Relaxed structures: Ag12In3Au

In Ag12In3Au, every In atom was replaced by Ga, Sn or Sb. Each began in the structure of Ag12In3Au, and the atoms and the lattice relaxed within its symmetry.

Ag12In3Au (Fmm2), relaxed in HSE06:
{"group": "Fmm2", "cell": {"a": 9.668, "b": 11.975, "c": 10.168}, "sites": [["Ag", "8c", 0, 0.1223, 0.9166], ["Ag", "8c", 0, 0.1262, 0.4134], ["Ag", "8c", 0, 0.2483, 0.1638], ["Ag", "8d", 0.2474, 0, 0.3352], ["Ag", "16e", 0.2486, 0.1239, 0.0853], ["Au", "4a", 0, 0, 0.1652], ["In", "4a", 0, 0, 0.6611], ["In", "8b", 0.25, 0.25, 0.3372]]}

Ag12Ga3Au (Fmm2), relaxed in PBEsol:
{"group": "Fmm2", "cell": {"a": 9.306, "b": 11.427, "c": 9.905}, "sites": [["Ag", "8c", 0, 0.1255, 0.9168], ["Ag", "8c", 0, 0.1258, 0.4163], ["Ag", "8c", 0, 0.2475, 0.6704], ["Ag", "8d", 0.247, 0, 0.8307], ["Ag", "16e", 0.2487, 0.1254, 0.5829], ["Au", "4a", 0, 0, 0.166], ["Ga", "4a", 0, 0, 0.6616], ["Ga", "8b", 0.25, 0.25, 0.336]]}

Ag12Ga3Au (Fmm2), relaxed in HSE06:
{"group": "Fmm2", "cell": {"a": 9.462, "b": 11.697, "c": 10.032}, "sites": [["Ag", "8c", 0, 0.1254, 0.9152], ["Ag", "8c", 0, 0.1258, 0.4152], ["Ag", "8c", 0, 0.2487, 0.6699], ["Ag", "8d", 0.2477, 0, 0.8315], ["Ag", "16e", 0.2482, 0.1254, 0.5843], ["Au", "4a", 0, 0, 0.1638], ["Ga", "4a", 0, 0, 0.6592], ["Ga", "8b", 0.25, 0.25, 0.3381]]}

Ag12Sn3Au (Fmm2), relaxed in PBEsol:
{"group": "Fmm2", "cell": {"a": 9.494, "b": 11.752, "c": 10.187}, "sites": [["Ag", "8c", 0, 0.1218, 0.9205], ["Ag", "8c", 0, 0.1264, 0.4164], ["Ag", "8c", 0, 0.2473, 0.1638], ["Ag", "8d", 0.2462, 0, 0.3346], ["Ag", "16e", 0.2479, 0.1237, 0.0823], ["Au", "4a", 0, 0, 0.1682], ["Sn", "4a", 0, 0, 0.6654], ["Sn", "8b", 0.25, 0.25, 0.3333]]}

Ag12Sn3Au (Fmm2), relaxed in HSE06:
{"group": "Fmm2", "cell": {"a": 9.647, "b": 11.99, "c": 10.333}, "sites": [["Ag", "8c", 0, 0.1219, 0.9195], ["Ag", "8c", 0, 0.1264, 0.4162], ["Ag", "8c", 0, 0.2462, 0.1654], ["Ag", "8d", 0.2471, 0, 0.3337], ["Ag", "16e", 0.2487, 0.1242, 0.0827], ["Au", "4a", 0, 0, 0.1662], ["Sn", "4a", 0, 0, 0.6637], ["Sn", "8b", 0.25, 0.25, 0.3349]]}

Ag12AuSb3 (Fmm2), relaxed in PBEsol:
{"group": "Fmm2", "cell": {"a": 9.542, "b": 11.875, "c": 10.222}, "sites": [["Ag", "8c", 0, 0.1208, 0.9217], ["Ag", "8c", 0, 0.1267, 0.4156], ["Ag", "8c", 0, 0.2468, 0.1625], ["Ag", "8d", 0.2443, 0, 0.3352], ["Ag", "16e", 0.2458, 0.1229, 0.0824], ["Au", "4a", 0, 0, 0.1697], ["Sb", "4a", 0, 0, 0.6626], ["Sb", "8b", 0.25, 0.25, 0.334]]}

Ag12AuSb3 (Fmm2), relaxed in HSE06:
{"group": "Fmm2", "cell": {"a": 9.672, "b": 12.132, "c": 10.403}, "sites": [["Ag", "8c", 0, 0.1213, 0.9212], ["Ag", "8c", 0, 0.1259, 0.4144], ["Ag", "8c", 0, 0.2469, 0.1651], ["Ag", "8d", 0.2458, 0, 0.3333], ["Ag", "16e", 0.2463, 0.1232, 0.083], ["Au", "4a", 0, 0, 0.1671], ["Sb", "4a", 0, 0, 0.6595], ["Sb", "8b", 0.25, 0.25, 0.3367]]}
